Ti5TaSiC3 (P3m1)

The starting structure is that of Ti3C2 (P6_3/mmc), with 1/4 of the C replaced by Si and 1/6 of the Ti replaced by Ta in one ordered arrangement.

Structure relaxed by r2SCAN in the program VASP. Relaxed separately: PBEsol (VASP).

Computing times, on virtual CPUs of a shared Intel Xeon server
Method | k-points | One run
r2SCAN (VASP) | 12×12×2 | not given
PBEsol (VASP) | 12×12×2 | not given
r2SCAN+SOC (VASP) | 12×12×2 | not given
MN15-L (VASP) | 12×12×2 | not given
revTPSS (VASP) | 12×12×2 | not given
HSE06 (VASP) | 12×12×2 | not given
PBEsol+DMFT (w2dynamics) | 14×14×2 | 19 min on 16 CPUs
One run is the wall time to compute the 10-atom cell from scratch, at fixed geometry with those k-points, plus any analysis of its bands, orbitals and charges, which differs between methods. HSE06 (VASP) takes its exact exchange from every second k-point along each axis. DMFT's k-points and times are for primitive cells, which can have fewer atoms, and one run covers its bands and all the iterations of its loop.

A machine-learned potential finds that this structure, once disturbed, distorts and gains at least 110 meV per atom. The formation energy's elemental references include diamond-cubic C. Optical values are for the mean permittivity over polarisations, from direct transitions, broadened by 0.1 eV or more, and lack excitons, local fields and phonons. They have a k-mesh of their own (16×16×4), which can leave them a few per cent off. Free electrons have Gaussian fillings of 0.2 eV here, and an assumed damping of 0.1 eV. In tests on known metals, the reflectance of orange or red light was typically 5 points off, but up to 30 in coloured ones such as copper and gold. In tests on known crystals, the index and extinction at 193 nm were typically 0.1 off, and at times 0.6.

Property | r2SCAN | PBEsol
Formation energy (eV/atom) | −0.603 | −0.567
Volume per atom (Å³) | 13.52 | 13.18
Reflectance at 589 nm (%) | 51.4 | 51.0
Refractive index at 589 nm | 3.15 | 3.18
Extinction coefficient at 193 nm | 2.24 | 2.37

It has no band gap in r2SCAN, and the states at the Fermi level are mainly Ti d. It has none in HSE06 either. All-electron WC in the program Elk has no result, as it failed a test of convergence. Dynamical mean-field theory (PBEsol+DMFT in w2dynamics; U = 3.7 eV and J = 0.57 eV on Ti d) describes the paramagnet at 600 K. Such results depend on U and J. The paramagnet is a Fermi liquid. It has a mass enhancement of 1.2 and no large unscreened d moment.

At 0 K, the machine-learned potential PET-OMat-S finds it unstable, with imaginary vibration at the zone centre (down to 67i cm⁻¹).

The crystal is trigonal (P3m1). Its primitive cell in fractional coordinates:
a, b, c = 3.048, 3.048, 16.799 Å; α, β, γ = 90°, 90°, 120°
C 0 0 0.934
C 0.6667 0.3333 0.3878
C 0.6667 0.3333 0.0888
Si 0 0 0.5823
Ti 0 0 0.3201
Ti 0 0 0.1526
Ti 0.6667 0.3333 0.7033
Ti 0.3333 0.6667 0.0104
Ti 0.3333 0.6667 0.4576
Ta 0.6667 0.3333 0.8633